Relaxed structures: Hf2ZrC3

Films of Hf2ZrC3 with (010) faces were cut to different thicknesses. Each has the bulk's composition, and bare surfaces. The in-plane lattice was held at the bulk's, and all atoms relaxed.

The (010) surface of Hf2ZrC3 (Immm), 4.6 Å film, relaxed in PBEsol (GPAW):
12
Lattice="9.8298 0 0 0 3.276 0 0 0 15.3163" pbc="T T F"
C 3.26 0 6.536
C 6.57 0 6.536
Zr 4.915 1.638 6.527
C 0 0 6.573
Hf 1.63 1.638 6.587
Hf 8.2 1.638 6.587
Hf 3.285 0 8.729
Hf 6.545 0 8.729
C 4.915 1.638 8.743
Zr 0 0 8.79
C 1.655 1.638 8.78
C 8.174 1.638 8.78

The (010) surface of Hf2ZrC3 (Immm), 6.9 Å film, relaxed in PBEsol (GPAW):
18
Lattice="9.8298 0 0 0 3.276 0 0 0 17.6326" pbc="T T F"
C 0 0 6.508
C 3.26 0 6.517
C 6.57 0 6.517
Hf 1.635 1.638 6.593
Zr 4.915 1.638 6.57
Hf 8.195 1.638 6.593
Zr 0 0 8.816
Hf 3.281 0 8.816
Hf 6.549 0 8.816
C 1.648 1.638 8.816
C 4.915 1.638 8.816
C 8.182 1.638 8.816
Hf 1.635 1.638 11.039
Hf 8.195 1.638 11.039
C 0 0 11.125
C 3.26 0 11.116
C 6.57 0 11.116
Zr 4.915 1.638 11.063

The (010) surface of Hf2ZrC3 (Immm), 9.3 Å film, relaxed in PBEsol (GPAW):
24
Lattice="9.8298 0 0 0 3.276 0 0 0 19.949" pbc="T T F"
C 0 0 6.493
C 3.258 0 6.495
C 6.572 0 6.495
Hf 1.632 1.638 6.597
Zr 4.915 1.638 6.563
Hf 8.197 1.638 6.597
Zr 0 0 8.844
Hf 3.278 0 8.832
Hf 6.552 0 8.832
C 1.648 1.638 8.816
C 4.915 1.638 8.797
C 8.181 1.638 8.816
C 3.267 0 11.133
C 6.563 0 11.133
Hf 1.637 1.638 11.117
Zr 4.915 1.638 11.105
Hf 8.193 1.638 11.117
C 0 0 11.152
Zr 0 0 13.386
Hf 3.282 0 13.352
Hf 6.547 0 13.352
C 1.657 1.638 13.454
C 4.915 1.638 13.456
C 8.173 1.638 13.454
